Relaxed structures: Ga3Al2AsSb4

Films of Ga3Al2AsSb4 with (010) faces were cut to different thicknesses. Each has the bulk's composition, and bare surfaces. Indices refer to the conventional cell of the ordered crystal (Cm). The in-plane lattice was held at the bulk's, and all atoms relaxed.

Ga3Al2AsSb4 (Cm), relaxed in PBEsol (VASP):
{"group": "Cm", "cell": {"a": 14.158, "b": 4.277, "c": 10.463, "beta": 119.62}, "sites": [["Al", "2a", 0.19, 0, 0.7823], ["Al", "2a", 0.498, 0.5, 0.0025], ["As", "2a", 0.1008, 0.5, 0.6511], ["Ga", "2a", 0.1027, 0.5, 0.4161], ["Ga", "2a", 0.2981, 0.5, 0.198], ["Ga", "2a", 0.4104, 0, 0.6001], ["Sb", "2a", 0.0026, 0, 0.2601], ["Sb", "2a", 0.1982, 0, 0.0429], ["Sb", "2a", 0.3025, 0.5, 0.4528], ["Sb", "2a", 0.3967, 0, 0.844]]}

The (010) surface of Ga3Al2AsSb4 (Cm), 4.3 Å film, relaxed in PBEsol (VASP):
20
Lattice="12.7864 0 0 -2.8363 10.0714 0 0 0 15.1388" pbc="T T F"
Sb 3.085 3.425 6.081
Sb 4.549 7.534 6.148
Sb -1.246 9.411 6.133
Sb 8.782 1.48 6.244
As 10.137 5.442 6.468
Al 3.353 1.023 7.204
Al 4.751 5.124 7.27
Ga -1.035 7.059 7.324
Ga 6.246 9.169 7.335
Ga 10.42 3.207 7.403
Ga 2.609 8.243 7.736
Ga 6.776 2.023 7.815
Ga 1.271 4.133 7.804
Al 12.563 0.088 7.869
Al 8.328 6.059 7.935
As 5.162 0.407 8.67
Sb 0.971 6.516 8.895
Sb -0.426 2.498 8.99
Sb 6.565 4.375 9.006
Sb 8.06 8.461 9.058

The (010) surface of Ga3Al2AsSb4 (Cm), 6.4 Å film, relaxed in PBEsol (VASP):
30
Lattice="12.7864 0 0 -2.8363 10.0714 0 0 0 17.2775" pbc="T T F"
Sb 8.435 1.599 6.226
Sb 2.833 3.443 6.172
Sb 4.145 7.647 6.203
Sb -1.4 9.514 6.19
As 9.932 5.554 6.38
Ga 6.156 9.19 6.937
Al 3.426 0.996 7.034
Ga 10.38 3.238 7.003
Al 4.699 5.154 6.969
Ga -1.013 7.03 6.997
As 5.19 0.411 8.639
Ga 7.287 1.832 8.639
Sb -0.461 2.497 8.639
Ga 1.877 3.866 8.639
Sb 6.638 4.458 8.639
Al 8.956 5.901 8.639
Sb 0.954 6.415 8.639
Ga 3.106 8.058 8.639
Sb 8.054 8.483 8.639
Al -2.446 9.976 8.639
Al 3.426 0.996 10.244
Ga 10.38 3.238 10.275
Al 4.699 5.154 10.309
Ga -1.013 7.03 10.281
Ga 6.156 9.19 10.341
As 9.932 5.554 10.897
Sb 8.435 1.599 11.052
Sb 2.833 3.443 11.105
Sb 4.145 7.647 11.075
Sb -1.4 9.514 11.087

The (010) surface of Ga3Al2AsSb4 (Cm), 8.6 Å film, relaxed in PBEsol (VASP):
40
Lattice="12.7864 0 0 -2.8363 10.0714 0 0 0 19.4163" pbc="T T F"
Sb -1.358 9.524 6.116
Sb 8.428 1.582 6.192
Sb 2.864 3.434 6.164
Sb 4.125 7.64 6.208
As 9.921 5.56 6.371
Ga 10.316 3.251 7.036
Ga -1.065 7.067 7.039
Ga 6.096 9.195 7.002
Al 3.372 1.012 7.146
Al 4.653 5.169 7.056
Al -2.63 10.03 8.423
Ga 7.151 1.873 8.517
Ga 1.663 3.974 8.483
Al 8.821 5.924 8.546
Ga 2.961 8.117 8.561
Sb -0.556 2.522 8.665
Sb 6.567 4.467 8.739
Sb 0.851 6.489 8.724
Sb 7.992 8.481 8.678
As 5.123 0.439 8.761
Sb 8.663 1.453 10.693
Sb 3.017 3.445 10.738
As 10.098 5.474 10.655
Sb -1.244 9.502 10.677
Sb 4.419 7.557 10.751
Al 3.846 0.889 10.871
Ga 10.772 3.081 10.856
Ga -0.66 6.908 10.899
Ga 6.638 9.01 10.933
Al 5.181 4.994 10.993
Al 8.347 6.047 12.27
Al 12.464 0.133 12.36
Ga 6.747 2.032 12.377
Ga 1.121 4.16 12.414
Ga 2.504 8.287 12.381
As 4.946 0.525 13.045
Sb 11.936 2.604 13.209
Sb 0.617 6.618 13.225
Sb 6.453 4.488 13.3
Sb 7.839 8.469 13.252
